Relaxed structures: MoPt2Si3

In MoPt2Si3, one Si atom in 12 (next to 2 Mo, 4 Pt and 2 Si) was replaced by Al, Zn or Ge. All runs used one cell of 24 atoms, in which the atoms and the lattice relaxed.

Al substituting for Si (next to 2 Mo, 4 Pt and 2 Si) in MoPt2Si3 (Pmc21), 1 in 12, relaxed in PBEsol (VASP):
24
Lattice="-3.4914 -0.0012 -5.4759 3.4914 -0.0012 -5.4759 0 -9.1654 -0.0019" pbc="T T T"
Si 0.015 -8.024 -9.088
Mo 0 -5.544 -8.23
Pt -0.064 -2.633 -8.208
Pt -1.746 -0.279 -8.195
Pt 1.746 -0.27 -8.154
Si 1.746 -3.95 -7.321
Si -1.746 -7.135 -7.234
Si 1.746 -7.111 -7.2
Si -1.746 -4.051 -7.2
Si -0.002 -1.158 -6.322
Pt -1.746 -8.852 -5.459
Pt -3.473 -6.542 -5.493
Pt -0.018 -6.542 -5.493
Mo 0.051 -3.649 -5.491
Mo 3.44 -3.649 -5.491
Pt 1.746 -8.861 -5.442
Si 1.746 -5.205 -4.543
Si -1.746 -5.129 -4.535
Si 1.746 -2.032 -4.494
Al -1.746 -2.042 -4.449
Si -0.015 -8.023 -3.612
Mo 0 -5.543 -2.754
Pt 0.064 -2.632 -2.732
Si 0.002 -1.157 -0.847

Zn substituting for Si (next to 2 Mo, 4 Pt and 2 Si) in MoPt2Si3 (Pmc21), 1 in 12, relaxed in PBEsol (VASP):
24
Lattice="-3.4849 0.0074 -5.4672 3.4849 0.0074 -5.4672 0 -9.1894 0.0125" pbc="T T T"
Si 0.022 -8.039 -9.073
Mo 0.002 -5.548 -8.199
Pt -0.085 -2.637 -8.18
Pt -1.742 -0.263 -8.193
Pt 1.742 -0.234 -8.136
Si 1.742 -3.93 -7.317
Si -1.742 -7.147 -7.221
Si 1.742 -7.127 -7.18
Si -1.742 -4.054 -7.158
Si -0.019 -1.163 -6.293
Pt -1.742 -8.84 -5.457
Pt -3.468 -6.546 -5.474
Pt -0.017 -6.546 -5.474
Mo 0.069 -3.661 -5.472
Mo 3.415 -3.661 -5.472
Pt 1.742 -8.883 -5.422
Si 1.742 -5.212 -4.523
Si -1.742 -5.108 -4.517
Zn -1.742 -2.043 -4.466
Si 1.742 -2.03 -4.491
Si -0.022 -8.047 -3.606
Mo -0.002 -5.555 -2.732
Pt 0.085 -2.644 -2.713
Si 0.019 -1.17 -0.826

Ge substituting for Si (next to 2 Mo, 4 Pt and 2 Si) in MoPt2Si3 (Pmc21), 1 in 12, relaxed in PBEsol (VASP):
24
Lattice="-3.4864 0.0046 -5.4901 3.4864 0.0046 -5.4901 0 -9.1806 0.0076" pbc="T T T"
Si 0.001 -8.016 -9.096
Mo 0.003 -5.555 -8.234
Pt -0.046 -2.635 -8.215
Pt -1.743 -0.281 -8.218
Pt 1.743 -0.259 -8.196
Si -1.743 -4.031 -7.255
Si 1.743 -3.976 -7.303
Si -1.743 -7.133 -7.227
Si 1.743 -7.128 -7.22
Si 0.008 -1.132 -6.366
Pt -1.743 -8.851 -5.477
Pt 1.743 -8.877 -5.456
Pt 0.006 -6.548 -5.492
Pt 3.481 -6.548 -5.492
Mo 0.023 -3.636 -5.494
Mo 3.463 -3.636 -5.494
Si -1.743 -5.188 -4.546
Si 1.743 -5.183 -4.531
Ge -1.743 -2.051 -4.478
Si 1.743 -2.032 -4.494
Si -0.001 -8.02 -3.606
Mo -0.003 -5.559 -2.744
Pt 0.046 -2.64 -2.725
Si -0.008 -1.137 -0.875
